Relaxed structures: PrFe4As12

One point defect at a time was put into PrFe4As12: As-on-Fe antisite; As vacancy; Fe interstitial. The perfect cell has 34 atoms. Its lattice was held, and the atoms relaxed.

PrFe4As12 (Im-3), spin-polarized, relaxed in PBEsol:
{"group": "Im-3", "cell": {"a": 8.212}, "sites": [["As", "24g", 0, 0.3422, 0.1566], ["Fe", "8c", 0.25, 0.25, 0.25], ["Pr", "2a", 0, 0, 0]]}

A neutral As-on-Fe antisite in PrFe4As12 (Im-3), 34-atom cell, spin-polarized, relaxed in PBEsol:
{"group": "R-3", "cell": {"a": 11.613, "c": 14.223}, "sites": [["As", "3a", 0, 0, 0], ["As", "18f", 0.0085, 0.1751, 0.5835], ["As", "18f", 0.016, 0.1956, 0.0909], ["As", "18f", 0.0504, 0.6035, 0.8556], ["As", "18f", 0.0569, 0.6062, 0.356], ["Fe", "3b", 0, 0, 0.5], ["Fe", "9d", 0, 0.5, 0.5], ["Fe", "9e", 0, 0.5, 0], ["Pr", "6c", 0, 0, 0.2526]]}

A neutral As vacancy in PrFe4As12 (Im-3), 34-atom cell, spin-polarized, relaxed in PBEsol:
33
Lattice="0 0 -8.2119 8.2119 0 0 0 -8.2119 0" pbc="T T T"
As 8.206 -5.407 -6.926
As 2.824 -4.094 -6.916
As 5.386 -4.126 -6.895
As 0.006 -2.813 -6.925
Fe 2.071 -6.159 -6.178
Fe 2.058 -2.047 -6.159
Fe 6.154 -2.028 -6.176
Fe 6.185 -6.133 -6.104
As 1.299 -8.209 -5.401
As 6.947 -8.193 -5.405
As 4.128 -6.923 -5.407
As 4.104 -1.29 -5.387
As 1.298 -5.396 -4.106
As 6.915 -5.381 -4.106
Pr 4.076 -4.098 -4.106
As 1.283 -2.814 -4.106
As 6.912 -2.804 -4.106
As 1.299 -8.209 -2.811
As 6.947 -8.193 -2.807
As 4.128 -6.923 -2.805
As 4.104 -1.29 -2.825
Fe 6.185 -6.133 -2.108
Fe 2.058 -2.047 -2.053
Fe 2.071 -6.159 -2.034
Fe 6.154 -2.028 -2.036
As 8.206 -5.407 -1.286
As 2.824 -4.094 -1.296
As 5.386 -4.126 -1.316
As 0.006 -2.813 -1.287
As 2.659 -6.959 0
As 5.39 -1.37 0
As 2.833 -1.265 0
Pr 8.205 -0.06 0

A neutral Fe interstitial in PrFe4As12 (Im-3), 34-atom cell, spin-polarized, relaxed in PBEsol (doubtful):
{"group": "Pmm2", "cell": {"a": 8.212, "b": 8.212, "c": 8.212}, "sites": [["As", "2e", 0.1551, 0, 0.6547], ["As", "2e", 0.1572, 0, 0.341], ["As", "2f", 0.3443, 0.5, 0.1539], ["As", "2f", 0.3461, 0.5, 0.8442], ["As", "2g", 0, 0.3161, 0.8584], ["As", "2g", 0, 0.3436, 0.1642], ["As", "2h", 0.5, 0.1555, 0.3405], ["As", "2h", 0.5, 0.1563, 0.6551], ["As", "4i", 0.1847, 0.3443, 0.4961], ["As", "4i", 0.3437, 0.1559, 0.9986], ["Fe", "1b", 0, 0.5, 0.6476], ["Fe", "4i", 0.2499, 0.2517, 0.7487], ["Fe", "4i", 0.2504, 0.2494, 0.2475], ["Pr", "1a", 0, 0, 0.0096], ["Pr", "1d", 0.5, 0.5, 0.4909]]}
